Relaxed structures: LuVO4

The amount of La in LuVO4 was varied, by putting it in place of one V atom in cells of 48 and 24 atoms. In each cell the atoms and the lattice relaxed.

La substituting for V in LuVO4 (I41/a), 12.5% La, spin-polarized, relaxed in r2SCAN:
{"group": "I-4", "cell": {"a": 7.16, "c": 22.015}, "sites": [["La", "2c", 0, 0.5, 0.25], ["Lu", "4e", 0, 0, 0.2475], ["Lu", "4f", 0, 0.5, 0.0007], ["Lu", "8g", 0.2387, 0.7468, 0.6226], ["O", "8g", 0.0391, 0.2106, 0.1655], ["O", "8g", 0.0439, 0.6961, 0.4179], ["O", "8g", 0.048, 0.7022, 0.9178], ["O", "8g", 0.0487, 0.7989, 0.0408], ["O", "8g", 0.0493, 0.7984, 0.5402], ["O", "8g", 0.0508, 0.2991, 0.7908], ["O", "8g", 0.067, 0.2113, 0.6631], ["O", "8g", 0.0702, 0.2399, 0.2988], ["V", "2a", 0, 0, 0], ["V", "2b", 0, 0, 0.5], ["V", "2d", 0, 0.5, 0.75], ["V", "8g", 0.2388, 0.2502, 0.1214]]}

La substituting for V in LuVO4 (I41/a), 12.5% La, spin-polarized, relaxed in PBEsol:
{"group": "I-4", "cell": {"a": 7.132, "c": 21.895}, "sites": [["La", "2c", 0, 0.5, 0.25], ["Lu", "4e", 0, 0, 0.248], ["Lu", "4f", 0, 0.5, 0.0006], ["Lu", "8g", 0.2395, 0.7469, 0.6227], ["O", "8g", 0.0388, 0.2106, 0.1658], ["O", "8g", 0.0432, 0.6964, 0.4181], ["O", "8g", 0.0476, 0.7021, 0.918], ["O", "8g", 0.0487, 0.7981, 0.0411], ["O", "8g", 0.0494, 0.7976, 0.5404], ["O", "8g", 0.0508, 0.2982, 0.791], ["O", "8g", 0.0653, 0.212, 0.6638], ["O", "8g", 0.0699, 0.2411, 0.2988], ["V", "2a", 0, 0, 0], ["V", "2b", 0, 0, 0.5], ["V", "2d", 0, 0.5, 0.75], ["V", "8g", 0.2391, 0.2505, 0.1216]]}

La substituting for V in LuVO4 (I41/a), 12.5% La, spin-polarized, relaxed in r2SCAN+D3(BJ)-ATM:
{"group": "I-4", "cell": {"a": 7.145, "c": 21.949}, "sites": [["La", "2c", 0, 0.5, 0.25], ["Lu", "4e", 0, 0, 0.2475], ["Lu", "4f", 0, 0.5, 0.0006], ["Lu", "8g", 0.2389, 0.7465, 0.6226], ["O", "8g", 0.039, 0.2107, 0.1656], ["O", "8g", 0.0436, 0.6966, 0.4179], ["O", "8g", 0.0479, 0.7023, 0.9179], ["O", "8g", 0.0485, 0.7986, 0.041], ["O", "8g", 0.049, 0.7981, 0.5403], ["O", "8g", 0.0506, 0.2988, 0.7909], ["O", "8g", 0.0662, 0.2115, 0.6633], ["O", "8g", 0.0696, 0.2402, 0.2989], ["V", "2a", 0, 0, 0], ["V", "2b", 0, 0, 0.5], ["V", "2d", 0, 0.5, 0.75], ["V", "8g", 0.2391, 0.2504, 0.1215]]}

La substituting for V in LuVO4 (I41/a), 25% La, spin-polarized, relaxed in r2SCAN:
24
Lattice="-2.736 -2.6834 5.4302 2.736 2.6834 5.4302 -5.179 5.0748 0" pbc="T T T"
Lu -4.976 4.989 0.126
O -3.643 3.298 0.876
O -1.179 1.721 0.972
V -2.516 5.148 2.761
O -3.274 3.87 3.66
O -1.687 1.85 3.79
O 0.382 1.065 4.379
O -0.235 4.156 4.379
O -4.305 1.193 4.49
O -6.199 3.736 4.49
V -5.082 -0.062 5.447
V -0.243 -0.084 5.447
Lu -2.792 2.623 5.556
O -4.126 4.314 6.307
O -1.411 0.816 6.402
O -1.65 3.543 7.048
O -3.383 6.753 7.048
O -4.006 1.695 7.261
O -6.499 3.234 7.261
Lu -2.663 -0.073 8.139
La 0.073 2.61 8.097
Lu -2.516 5.148 8.078
O -4.494 3.742 9.09
O -0.903 0.687 9.22

La substituting for V in LuVO4 (I41/a), 25% La, spin-polarized, relaxed in PBEsol:
24
Lattice="-2.7 -2.6571 5.4178 2.7 2.6571 5.4178 -5.1423 5.057 0" pbc="T T T"
Lu -4.985 4.987 0.099
O -3.629 3.311 0.866
O -1.191 1.704 0.988
Lu 0.064 2.593 2.715
V -2.507 5.121 2.735
O -3.26 3.837 3.634
O -1.628 1.768 3.808
O 0.448 1.066 4.387
O -0.319 4.119 4.387
O -4.261 1.195 4.473
O -6.152 3.733 4.473
V -0.232 -0.082 5.441
V -5.039 -0.046 5.441
Lu -2.728 2.598 5.517
O -4.085 4.274 6.283
O -1.381 0.825 6.406
O -1.631 3.54 7.027
O -3.382 6.703 7.027
O -3.96 1.691 7.228
O -6.454 3.237 7.228
La 0.064 2.593 8.099
Lu -2.507 5.121 8.073
O -4.453 3.748 9.052
O -0.943 0.76 9.226

La substituting for V in LuVO4 (I41/a), 25% La, spin-polarized, relaxed in r2SCAN+D3(BJ)-ATM:
24
Lattice="-2.7207 -2.6714 5.4228 2.7207 2.6714 5.4228 -5.1658 5.0682 0" pbc="T T T"
Lu -4.973 4.981 0.121
O -3.637 3.301 0.875
O -1.183 1.711 0.973
V -2.514 5.137 2.753
O -3.273 3.859 3.65
O -1.673 1.835 3.79
O 0.4 1.067 4.377
O -0.262 4.138 4.377
O -4.288 1.193 4.484
O -6.181 3.738 4.484
V -5.068 -0.057 5.441
V -0.236 -0.08 5.441
Lu -2.776 2.621 5.544
O -4.112 4.301 6.298
O -1.4 0.823 6.396
O -1.644 3.542 7.038
O -3.384 6.731 7.038
O -3.99 1.694 7.248
O -6.48 3.237 7.248
Lu -2.652 -0.069 8.124
La 0.069 2.603 8.086
Lu -2.514 5.137 8.076
O -4.476 3.744 9.072
O -0.91 0.699 9.213
